Monoclinic Al5In3N4P4 from first principles

Al5In3N4P4 was built from In2NP (Pmc21; itself made from InN by substitution) by replacing 62.5% of the In by Al in an ordered pattern.

We optimised the atoms and lattice with plane-wave PBE in VASP, keeping the symmetry. We then ran r2SCAN (VASP) on the result. For comparison we relaxed it with the machine-learned potential PET-OMat-S.

Computing times, on virtual CPUs of a shared server
Method | k-points | One run
PBE (VASP) | 4×4×4 | 2.3 min on 6 CPUs
r2SCAN (VASP) | 4×4×4 | 4.6 min on 8 CPUs
HSE06 (VASP) | 2×2×2 | 5.4 min on 6 CPUs
PET-OMat-S | n/a | under 1 s on 1 CPU
One run is the wall time to compute the 16-atom cell from scratch, at fixed geometry with those k-points, plus any analysis of its bands, orbitals and charges, which differs between methods.

The formation energy's elemental references include orthorhombic P.

Property | Method and value
Band gap (eV) | PBE gives 0.00, r2SCAN gives 0.10
Formation energy (eV/atom) | PBE gives −0.432, PET-OMat-S gives −0.460
Volume per atom (Å³) | PBE gives 16.90, PET-OMat-S gives 16.91
Bulk modulus (GPa) | PET-OMat-S gives 102

It has no band gap in PBE.

At 0 K, PET-OMat-S finds no imaginary vibration at the zone centre. Its PBE energy of mixing from In2NP and Al2NP in the Pmc21 structure is +79 meV/atom.

Monoclinic, Cm (No. 8), with a = 12.094 Å, b = 7.087 Å, c = 8.646 Å, β = 133.1°
N 2a (0.4047, 0, 0.172), 2a (0.8918, 0, 0.180), 2a (0.9637, 0, 0.823), 2a (0.4646, 0, 0.847)
P 4b (0.2387, 0.265, 0.337), 4b (0.1460, 0.256, 0.649)
Al 2a (0.5480, 0, 0.136), 4b (0.4138, 0.248, 0.293), 4b (0.3656, 0.252, 0.705)
In 2a (0.0578, 0, 0.149), 2a (0.1626, 0, 0.856), 2a (0.6585, 0, 0.867)

Al has 2 N at 1.95 to 2.03 and 2 P at 2.35 to 2.41 Å; In has 2 N at 2.20 to 2.26 and 2 P at 2.46 to 2.48 Å.